Tetragonal SrPbTiSnO6 from first principles

This crystal was derived from Ba2TiSnO6 (P4mm; itself made from BaTiO3 by substitution) by making a 1 + 1 superlattice of Ba and Sr (001) planes, then replacing Ba by Pb.

Method
The geometry is from PBEsol (VASP, 520 eV cutoff) under symmetry constraints. Single-point runs followed with the hybrid HSE06 (VASP). Values from the machine-learned potential SevenNet-l3i5+D3(BJ) follow a separate relaxation.

Computing times, on virtual CPUs of a shared server
Method | k-points | One run
PBEsol (VASP) | 6×6×3 | 1.8 min on 1 CPU
revTPSS (VASP) | 6×6×3 | 3.1 min on 2 CPUs
HSE06 (VASP) | 3×3×2 | 4.3 min on 2 CPUs
SevenNet-l3i5+D3(BJ) | n/a | 1 s on 1 CPU
One run is the wall time to compute the 10-atom cell from scratch, at fixed geometry with those k-points, plus any analysis of its bands, orbitals and charges, which differs between methods.

A machine-learned potential finds that this structure, once disturbed, distorts and gains at least 23 meV per atom. The HSE06 k-mesh misses a band edge, which was reached by a step of 0.33 eV along the PBEsol bands. Spin-orbit coupling is left out of the properties listed below, though the crystal holds Pb.

Structure
The crystal is tetragonal (P4mm). Its primitive cell in extended XYZ format, in Å:
10
Lattice="3.9847 0 0 0 3.9847 0 0 0 8.0681" pbc="T T T"
O 0 1.992 0.507
O 1.992 0 0.507
O 0 0 2.416
O 0 1.992 4.336
O 1.992 0 4.336
O 0 0 6.272
Ti 0 0 4.245
Sn 0 0 0.237
Sr 1.992 1.992 2.231
Pb 1.992 1.992 6.053

Properties
Band gap (eV): PBEsol gives 1.73, HSE06 gives 3.24
Formation energy (eV/atom): PBEsol gives −2.363, SevenNet-l3i5+D3(BJ) gives −2.343
Volume per atom (Å³): PBEsol gives 12.81, SevenNet-l3i5+D3(BJ) gives 13.02
Mean electronic permittivity: PBEsol gives 5.92
Highest TO phonon at Γ (cm⁻¹): PBEsol gives 745, SevenNet-l3i5+D3(BJ) gives 747

In PBEsol the gap is indirect; the valence edge is mainly O p; the conduction edge is mainly Ti d.

Stability
At 0 K, PBEsol finds it unstable, with imaginary vibration at the zone centre (down to 101i cm⁻¹).